Crystal record: K2Cd2SnTe4 (C2/m)

K2Cd2SnTe4 was built from Cs2Cd2SnTe4 (C2/m) by replacing Cs by K.

How was it computed?
Structure relaxed by r2SCAN in our DFT code. Also run on that structure: the hybrid HSE06 (our DFT code). Relaxed separately: PBEsol (our DFT code).

Computing times, on virtual CPUs of a shared AMD EPYC server
Method | k-points | One run
r2SCAN (our DFT code) | 5×3×5 | 82 s on 1 CPU
PBEsol (our DFT code) | 5×3×5 | 57 s on 1 CPU
r2SCAN+SOC (our DFT code) | 5×3×5 | 60 s on 4 CPUs
mTASK (VASP) | 5×3×5 | not given
PBE0 (VASP) | 3×2×3 | not given
HSE06 (our DFT code) | 3×2×3 | 50 s on 2 CPUs
One run is the wall time to compute the 9-atom cell from scratch, at fixed geometry with those k-points, plus any analysis of its bands, orbitals and charges, which differs between methods.

Spin-orbit coupling is left out of the properties listed below, though the crystal holds Te.

Where are the atoms?
The crystal is monoclinic (C2/m). Its primitive cell in POSCAR format:
K2Cd2SnTe4
1.0
0 4.6106 0
-2.8638 0 8.0923
8.5451 -2.3053 -0.0713
Cd Sn Te K
2 1 4 2
Direct
0.3294 0.0196 0.6588
0.6706 0.9804 0.3412
0 0 0
0.2058 0.1955 0.4116
0.7942 0.8045 0.5884
0.4875 0.2535 0.975
0.5125 0.7465 0.025
0.1238 0.5531 0.2476
0.8762 0.4469 0.7524

What is known of its stability?
At 0 K, r2SCAN finds a vibration that is very soft or unstable, though PBEsol finds no imaginary vibration at the zone centre.

What does the calculation predict?
Property | Method and value
Band gap (eV) | r2SCAN gives 1.16, HSE06 gives 1.48, PBEsol gives 0.81
Formation energy (eV/atom) | r2SCAN gives −0.748, PBEsol gives −0.598
Volume per atom (Å³) | r2SCAN gives 35.32, PBEsol gives 33.76
Mean static permittivity | PBEsol gives 24.9
Bulk modulus (GPa) | PBEsol gives 21
Harmonic-mean electron mass (m_e) | PBEsol gives 0.258

In r2SCAN the gap is indirect; the valence edge is mainly Te p. PBE0 typically makes a semiconductor's gap 0.5 eV too wide. The hybrid PBE0 in the program VASP disagrees on the band gap, giving 2.13 eV.